Relaxed structures: InCrO3

Biaxial strain was applied to InCrO3 in the (11-20) plane. Positive strain is tensile. Indices refer to the conventional cell of the ordered crystal (R3c). The atoms and the rest of the lattice relaxed, so that the only stress is the imposed one.

InCrO3 (R3c), -2% biaxial strain in the (11-20) plane, spin-polarized, relaxed in PBE (GPAW):
{"group": "Cc", "cell": {"a": 9.009, "b": 5.398, "c": 5.437, "beta": 123.52}, "sites": [["Cr", "4a", 0.0999, 0.25, 0.0523], ["In", "4a", 0.3847, 0.2529, 0.9002], ["O", "4a", 0.0254, 0.4576, 0.2657], ["O", "4a", 0.1429, 0.0712, 0.7642], ["O", "4a", 0.3471, 0.3692, 0.2676]]}

InCrO3 (R3c), -1% biaxial strain in the (11-20) plane, spin-polarized, relaxed in PBE (GPAW):
{"group": "Cc", "cell": {"a": 9.101, "b": 5.352, "c": 5.493, "beta": 123.52}, "sites": [["Cr", "4a", 0.1001, 0.25, 0.0515], ["In", "4a", 0.3852, 0.2514, 0.9035], ["O", "4a", 0.0249, 0.4558, 0.2649], ["O", "4a", 0.1429, 0.0718, 0.7642], ["O", "4a", 0.347, 0.3688, 0.2658]]}

InCrO3 (R3c), +1% biaxial strain in the (11-20) plane, spin-polarized, relaxed in PBE (GPAW):
{"group": "Cc", "cell": {"a": 9.284, "b": 5.262, "c": 5.603, "beta": 123.52}, "sites": [["Cr", "4a", 0.1004, 0.25, 0.0499], ["In", "4a", 0.3859, 0.2486, 0.9096], ["O", "4a", 0.024, 0.4523, 0.2635], ["O", "4a", 0.143, 0.0731, 0.7643], ["O", "4a", 0.3467, 0.3681, 0.2628]]}

InCrO3 (R3c), +2% biaxial strain in the (11-20) plane, spin-polarized, relaxed in PBE (GPAW):
{"group": "Cc", "cell": {"a": 9.376, "b": 5.217, "c": 5.659, "beta": 123.52}, "sites": [["Cr", "4a", 0.1006, 0.25, 0.049], ["In", "4a", 0.3861, 0.2472, 0.9124], ["O", "4a", 0.0235, 0.4506, 0.2629], ["O", "4a", 0.1431, 0.0737, 0.7644], ["O", "4a", 0.3467, 0.3679, 0.2613]]}

InCrO3 (R3c), +2% biaxial strain in the (11-20) plane, other dimensions held, spin-polarized, relaxed in PBE (GPAW):
{"group": "Cc", "cell": {"a": 9.376, "b": 5.307, "c": 5.659, "beta": 123.52}, "sites": [["Cr", "4a", 0.1004, 0.25, 0.0497], ["In", "4a", 0.3868, 0.2485, 0.9125], ["O", "4a", 0.023, 0.4523, 0.2625], ["O", "4a", 0.1431, 0.0738, 0.7635], ["O", "4a", 0.3467, 0.3693, 0.2617]]}
